Sn5Ge3Pb2 (Cm)

Sn5Ge3Pb2 was built from Sn5Ge3Si2 (Cm; itself made from Sn by substitution) by replacing Si by Pb.

Method
The geometry is from PBE (GPAW, 550 eV cutoff) under symmetry constraints. Values from the machine-learned potential PET-MAD-S 1.6 and revTPSS (VASP) follow a separate relaxation.

Computing times, on virtual CPUs of a shared server
Method | k-points | One run
PBE (GPAW) | 7×7×7 | 8.2 min on 8 CPUs
revTPSS (VASP) | 7×7×7 | not given
PET-MAD-S 1.6 | n/a | under 1 s on 1 CPU
One run is the wall time to compute the 10-atom cell from scratch, at fixed geometry with those k-points, plus any analysis of its bands, orbitals and charges, which differs between methods.

The density of states is a broadened average over interpolated bands, and can be 20% or more from the value at the Fermi level itself.

Structure
Monoclinic, Cm (No. 8), with a = 15.109 Å, b = 4.560 Å, c = 11.213 Å, β = 119.2°
Pb 2a (0.7947, 0, 0.6789), 2a (0.6087, 0, 0.9110)
Ge 2a (0.8072, 0, 0.4398), 2a (0.9905, 0, 0.4962), 2a (0.2046, 0, 0.0603)
Sn 2a (0.2096, 0, 0.3044), 2a (0.3982, 0, 0.8540), 2a (0.3964, 0, 0.1076), 2a (0.0045, 0, 0.2646), 2a (0.5855, 0, 0.6331)

Properties
Formation energy (eV/atom): PBE gives 0.098, PET-MAD-S 1.6 gives 0.091
Volume per atom (Å³): PBE gives 33.71, PET-MAD-S 1.6 gives 32.76, revTPSS gives 31.97
Bulk modulus (GPa): PET-MAD-S 1.6 gives 44
Density of states at E_F (states/eV per atom): PBE gives 0.14, revTPSS gives 0.11

It has no band gap in PBE.

Stability
At 0 K, PET-MAD-S 1.6 finds no imaginary vibration in a supercell of 40 atoms. In PBE it is unstable against its elements.